Relaxed structures: InCu3O2

Films of InCu3O2 with (0001) faces were cut to different thicknesses. Each has the bulk's composition, and bare surfaces. Indices refer to the conventional cell of the ordered crystal (R-3m). The in-plane lattice was held at the bulk's, and all atoms relaxed.

The (0001) surface of InCu3O2 (R-3m), 6.5 Å film, relaxed in PBE (VASP):
12
Lattice="5.9372 0 0 -2.9686 5.1418 0 0 0 17.7076" pbc="T T F"
O 0 0 6.856
In 0 3.428 7.042
Cu 1.453 0.839 7.621
Cu 4.484 0.839 7.621
Cu 2.969 3.464 7.621
O 2.969 1.714 8.274
O 0 3.428 9.433
Cu 0 1.677 10.087
Cu -1.516 4.303 10.087
Cu 1.516 4.303 10.087
In 2.969 1.714 10.666
O 0 0 10.852

The (0001) surface of InCu3O2 (R-3m), 13.1 Å film, relaxed in PBE (VASP):
24
Lattice="5.9372 0 0 -2.9686 5.1418 0 0 0 24.2501" pbc="T T F"
O 0 0 6.844
In 0 3.428 7.003
Cu 1.458 0.842 7.587
Cu 4.479 0.842 7.587
Cu 2.969 3.458 7.587
O 2.969 1.714 8.22
O 0 3.428 9.407
Cu 0 1.69 10.088
Cu -1.505 4.297 10.088
Cu 1.505 4.297 10.088
In 2.969 1.714 10.774
O 0 0 10.876
O 2.969 1.714 13.374
In 0 0 13.476
Cu 2.969 0.024 14.162
Cu 1.505 2.559 14.162
Cu 4.432 2.559 14.162
O 0 3.428 14.843
O 0 0 16.03
Cu 1.51 0.872 16.663
Cu 4.427 0.872 16.663
Cu 2.969 3.398 16.663
In 0 3.428 17.247
O 2.969 1.714 17.407
